Relaxed structures: AgCu2Sn

In AgCu2Sn, every Sn atom was replaced by Al, In or Pb. Each began in the structure of AgCu2Sn, and the atoms and the lattice relaxed within its symmetry.

AgCu2Pb (F-43m), held on the lattice of AgCu2Sn, relaxed in PBE (Quantum ESPRESSO):
{"group": "F-43m", "cell": {"a": 6.404}, "sites": [["Ag", "4d", 0.25, 0.25, 0.75], ["Cu", "4b", 0, 0, 0.5], ["Cu", "4c", 0.25, 0.25, 0.25], ["Pb", "4a", 0, 0, 0]]}
